Crystal record: CdMgV4O8 (F-43m)

This crystal was built from CdZnV4O8 (F-43m; itself made from ZnCr2O4 by substitution) by replacing Zn by Mg.

LDA: plane-wave DFT (VASP), gave the structure
SevenNet-l3i5: machine-learned potential, relaxed for itself

Computing times, on virtual CPUs of a shared server
Method | k-points | One run
LDA (VASP) | 7×7×7 | 2.6 min on 4 CPUs
SevenNet-l3i5 | n/a | 1.4 s on 1 CPU
One run is the wall time to compute the 14-atom cell from scratch, at fixed geometry with those k-points, plus any analysis of its bands, orbitals and charges, which differs between methods.

The density of states is a broadened average over interpolated bands, and can be 20% or more from the value at the Fermi level itself. LDA often misses the gap of magnetic compounds like this one. Bulk CdMgV4O8 was computed with parallel spins. At its relaxed geometry under LDA, one antiparallel start ends about 20 meV per magnetic atom higher, and no other order was tried.

Property | LDA | SevenNet-l3i5
Formation energy (eV/atom) | −2.483 | n/a
Spin moment per atom (μB) | 0.14 | n/a
Volume per atom (Å³) | 10.22 | 11.84
Bulk modulus (GPa) | n/a | 146
Density of states within 0.4 eV of E_F (states/eV per atom) | 0.52 | n/a

It has no band gap in LDA, and the states at the Fermi level are mainly V d.

At 0 K, SevenNet-l3i5 finds it unstable, with imaginary vibration at the zone centre (down to 135i cm⁻¹).

The crystal is cubic (F-43m). Its primitive cell in extended XYZ format, in Å:
14
Lattice="0 4.1508 4.1508 4.1508 0 4.1508 4.1508 4.1508 0" pbc="T T T"
O 3.075 5.226 3.075
O 3.281 3.281 0.87
O 0.87 0.87 0.87
O 0.87 3.281 3.281
O 5.226 5.226 5.226
O 5.226 3.075 3.075
O 3.281 0.87 3.281
O 3.075 3.075 5.226
V 7.178 7.178 7.178
V 7.178 5.275 5.275
V 5.275 5.275 7.178
V 5.275 7.178 5.275
Mg 4.151 4.151 4.151
Cd 2.075 2.075 2.075